Relaxed structures: Na2FeO3

In Na2FeO3, every Na atom was replaced by Li or K. Each began in the structure of Na2FeO3, and the atoms and the lattice relaxed within its symmetry.

K2FeO3 (Cmcm), spin-polarized, unstable to distortion according to a learned potential, relaxed in PBEsol (VASP):
{"group": "Cmcm", "cell": {"a": 11.189, "b": 6.679, "c": 5.679}, "sites": [["Fe", "4c", 0, 0.1733, 0.25], ["K", "8g", 0.1489, 0.2864, 0.75], ["O", "4a", 0, 0, 0], ["O", "8g", 0.1244, 0.3236, 0.25]]}
